Relaxed structures: Zr2InAl

Films of Zr2InAl with (110) faces were cut to different thicknesses. Each has the bulk's composition, and bare surfaces. The in-plane lattice was held at the bulk's, and all atoms relaxed.

Zr2InAl (P4/mmm), relaxed in r2SCAN+rVV10:
{"group": "P4/mmm", "cell": {"a": 3.066, "c": 8.682}, "sites": [["Al", "1d", 0.5, 0.5, 0.5], ["In", "1c", 0.5, 0.5, 0], ["Zr", "2g", 0, 0, 0.2691]]}

The (110) surface of Zr2InAl (P4/mmm), 4.3 Å film, relaxed in r2SCAN:
8
Lattice="8.7135 0 0 0 4.348 0 0 0 15.155" pbc="T T F"
In 0 0 6.491
Zr 2.275 2.174 6.482
Zr 6.439 2.174 6.482
Al 4.357 0 6.71
Al 4.357 2.174 8.445
Zr 2.275 0 8.673
Zr 6.439 0 8.673
In 0 2.174 8.664

The (110) surface of Zr2InAl (P4/mmm), 4.3 Å film, relaxed in PBEsol:
8
Lattice="8.6229 0 0 0 4.3084 0 0 0 15.155" pbc="T T F"
In 0 0 6.479
Zr 2.233 2.154 6.502
Zr 6.39 2.154 6.502
Al 4.311 0 6.704
Al 4.311 2.154 8.451
Zr 2.233 0 8.653
Zr 6.39 0 8.653
In 0 2.154 8.676

The (110) surface of Zr2InAl (P4/mmm), 4.3 Å film, relaxed in r2SCAN+rVV10:
8
Lattice="8.6826 0 0 0 4.3354 0 0 0 15.155" pbc="T T F"
In 0 0 6.495
Zr 2.271 2.168 6.473
Zr 6.412 2.168 6.473
Al 4.341 0 6.698
Al 4.341 2.168 8.457
Zr 2.271 0 8.682
Zr 6.412 0 8.682
In 0 2.168 8.66

The (110) surface of Zr2InAl (P4/mmm), 6.5 Å film, relaxed in r2SCAN:
12
Lattice="8.7135 0 0 0 4.348 0 0 0 17.3101" pbc="T T F"
In 0 0 6.414
Zr 2.314 2.174 6.504
Zr 6.399 2.174 6.504
Al 4.357 0 6.567
Zr 2.34 0 8.655
Zr 6.373 0 8.655
In 0 2.174 8.655
Al 4.357 2.174 8.655
Al 4.357 0 10.743
Zr 2.314 2.174 10.806
Zr 6.399 2.174 10.806
In 0 0 10.897

The (110) surface of Zr2InAl (P4/mmm), 6.5 Å film, relaxed in PBEsol:
12
Lattice="8.6229 0 0 0 4.3084 0 0 0 17.3101" pbc="T T F"
In 0 0 6.42
Zr 2.272 2.154 6.537
Zr 6.351 2.154 6.537
Al 4.311 0 6.576
Zr 2.304 0 8.655
Zr 6.319 0 8.655
In 0 2.154 8.655
Al 4.311 2.154 8.655
Al 4.311 0 10.734
Zr 2.272 2.154 10.773
Zr 6.351 2.154 10.773
In 0 0 10.89

The (110) surface of Zr2InAl (P4/mmm), 6.5 Å film, relaxed in r2SCAN+rVV10:
12
Lattice="8.6826 0 0 0 4.3354 0 0 0 17.3101" pbc="T T F"
In 0 0 6.419
Zr 2.301 2.168 6.5
Zr 6.382 2.168 6.5
Al 4.341 0 6.569
Zr 2.326 0 8.655
Zr 6.357 0 8.655
In 0 2.168 8.655
Al 4.341 2.168 8.655
Al 4.341 0 10.741
Zr 2.301 2.168 10.81
Zr 6.382 2.168 10.81
In 0 0 10.891

The (110) surface of Zr2InAl (P4/mmm), 8.6 Å film, relaxed in r2SCAN:
16
Lattice="8.7135 0 0 0 4.348 0 0 0 19.4651" pbc="T T F"
In 0 0 6.408
Zr 2.311 2.174 6.494
Zr 6.403 2.174 6.494
Al 4.357 0 6.565
In 0 2.174 8.593
Al 4.357 2.174 8.581
Zr 2.343 0 8.669
Zr 6.371 0 8.669
Zr 2.343 2.174 10.797
Zr 6.371 2.174 10.797
In 0 0 10.872
Al 4.357 0 10.884
Al 4.357 2.174 12.9
Zr 2.311 0 12.971
Zr 6.403 0 12.971
In 0 2.174 13.057

The (110) surface of Zr2InAl (P4/mmm), 8.6 Å film, relaxed in PBEsol:
16
Lattice="8.6229 0 0 0 4.3084 0 0 0 19.4651" pbc="T T F"
In 0 0 6.429
Zr 2.269 2.154 6.536
Zr 6.354 2.154 6.536
Al 4.311 0 6.577
In 0 2.154 8.614
Al 4.311 2.154 8.589
Zr 2.311 0 8.682
Zr 6.312 0 8.682
Zr 2.311 2.154 10.783
Zr 6.312 2.154 10.783
In 0 0 10.851
Al 4.311 0 10.876
Zr 2.269 0 12.929
Zr 6.354 0 12.929
Al 4.311 2.154 12.888
In 0 2.154 13.036

The (110) surface of Zr2InAl (P4/mmm), 8.6 Å film, relaxed in r2SCAN+rVV10:
16
Lattice="8.6826 0 0 0 4.3354 0 0 0 19.4651" pbc="T T F"
In 0 0 6.419
Zr 2.295 2.168 6.495
Zr 6.387 2.168 6.495
Al 4.341 0 6.565
In 0 2.168 8.601
Al 4.341 2.168 8.58
Zr 2.332 0 8.671
Zr 6.351 0 8.671
Zr 2.332 2.168 10.794
Zr 6.351 2.168 10.794
In 0 0 10.864
Al 4.341 0 10.885
Al 4.341 2.168 12.9
Zr 2.295 0 12.97
Zr 6.387 0 12.97
In 0 2.168 13.046
